Crystal record: Nb3Co3Ni5 (Cm)

This crystal was derived from Nb3Co8 (C2/m; itself made from Mo3Al8 by substitution) by replacing 62.5% of the Co by Ni in an ordered pattern.

How was it computed?
We optimised the atoms and lattice with plane-wave PBE, keeping the symmetry. We then ran r2SCAN on the result. For comparison we relaxed it with the machine-learned potential MACE-MPA-0.

Computing times, on virtual CPUs of a shared Intel Xeon (Granite Rapids) server
Method | k-points | One run
PBE | 9×9×4 | 3 min on 16 CPUs
r2SCAN | 9×9×4 | 5.8 min on 6 CPUs
MACE-MPA-0 | n/a | under 1 s on 1 CPU
One run is the wall time to compute the 11-atom cell from scratch, at fixed geometry with those k-points, plus any analysis of its bands, orbitals and charges, which differs between methods.

The density of states is a broadened average over interpolated bands, and can be 20% or more from the value at the Fermi level itself. The spins were started parallel, and another order may lie lower.

Where are the atoms?
The crystal is monoclinic (Cm). Its primitive cell in extended XYZ format, in Å:
11
Lattice="4.1271 -1.8233 -0.1752 4.1271 1.8233 -0.1752 -2.0792 0 9.2377" pbc="T T T"
Ni 0.37 0 8.319
Ni 3.382 0 1.511
Ni 2.789 0 7.39
Ni 0.904 0 2.423
Ni 1.861 0 4.937
Co 5.825 0 0.588
Co 5.263 0 6.435
Co 4.293 0 3.948
Nb 0.002 0 0
Nb -0.504 0 5.935
Nb 6.691 0 2.948

What does the calculation predict?
Formation energy (eV/atom): PBE gives −0.197, MACE-MPA-0 gives −0.189
Spin moment per atom (μB): PBE gives 0.04, r2SCAN gives 0.20
Volume per atom (Å³): PBE gives 12.52, MACE-MPA-0 gives 12.66
Bulk modulus (GPa): MACE-MPA-0 gives 224
Density of states within 0.4 eV of E_F (states/eV per atom): PBE gives 0.97, r2SCAN gives 0.73

It has no band gap in PBE, and the states at the Fermi level are mainly Co d and Ni d.

What is known of its stability?
At 0 K, MACE-MPA-0 finds no imaginary vibration in a supercell of 44 atoms. Its PBE energy of mixing from Nb3Co8 and Nb3Ni8 in the C2/m structure is +17 meV/atom.